Pb7S5Te2 (C2/m)

The starting structure is that of PbS (Fm-3m), with 2/7 of the S replaced by Te in one ordered arrangement.

How was it computed?
PBEsol: plane-wave DFT (our DFT code), gave the structure
HSE06@PBE: hybrid DFT (GPAW), at the PBEsol geometry
PET-OMat-S: machine-learned potential, relaxed for itself

Computing times, on virtual CPUs of a shared Intel Xeon (Granite Rapids) server
Method | k-points | One run
PBEsol (our DFT code) | 6×6×2 | 2.8 min on 1 CPU
r2SCAN+rVV10 (our DFT code) | 6×6×2 | 2.2 min on 2 CPUs
HSE06@PBE (GPAW) | 4×4×1 | not given
PET-OMat-S | n/a | under 1 s on 1 CPU
One run is the wall time to compute the 14-atom cell from scratch, at fixed geometry with those k-points, plus any analysis of its bands, orbitals and charges, which differs between methods.

Spin-orbit coupling is left out of the properties listed below, though the crystal holds Pb and Te. The formation energy's elemental references include the S8 molecule.

Where are the atoms?
data_Pb7S5Te2
_symmetry_space_group_name_H-M 'C2/m'
_symmetry_Int_Tables_number 12
_cell_length_a 14.213
_cell_length_b 4.288
_cell_length_c 12.828
_cell_angle_alpha 90
_cell_angle_beta 95.93
_cell_angle_gamma 90
loop_
_atom_site_label
_atom_site_fract_x
_atom_site_fract_y
_atom_site_fract_z
S1 0 0.5 0
S2 0.0567 0 0.2788
S3 0.7809 0 0.134
Te1 0.3454 0 0.4254
Pb1 0.4245 0 0.2031
Pb2 0.1414 0 0.0677
Pb3 0.3043 0 0.6662
Pb4 0 0 0.5

What is known of its stability?
The polar vibrations of monochalcogenides of Ge, Sn or Pb are sensitive to the pseudopotential, the basis and, with a narrow gap or none, the k-mesh. Under one functional, two programs can differ on them by tens of cm⁻¹, and even on whether the cell is stable, so a difference between methods needn't come from the functional. At 0 K, PBEsol finds no imaginary vibration at the zone centre, though PET-OMat-S finds it unstable, with imaginary vibration at the zone centre (down to 32i cm⁻¹).

What does the calculation predict?
Band gap (eV): PBEsol gives 0.23, HSE06@PBE gives 0.58
Formation energy (eV/atom): PBEsol gives −0.481, PET-OMat-S gives −0.488
Volume per atom (Å³): PBEsol gives 27.77, PET-OMat-S gives 29.36
Bulk modulus (GPa): PBEsol gives 53, PET-OMat-S gives 45
Shear modulus (GPa): PBEsol gives 29, PET-OMat-S gives 23

The PBEsol gap is so narrow that the bands may be crossed or inverted.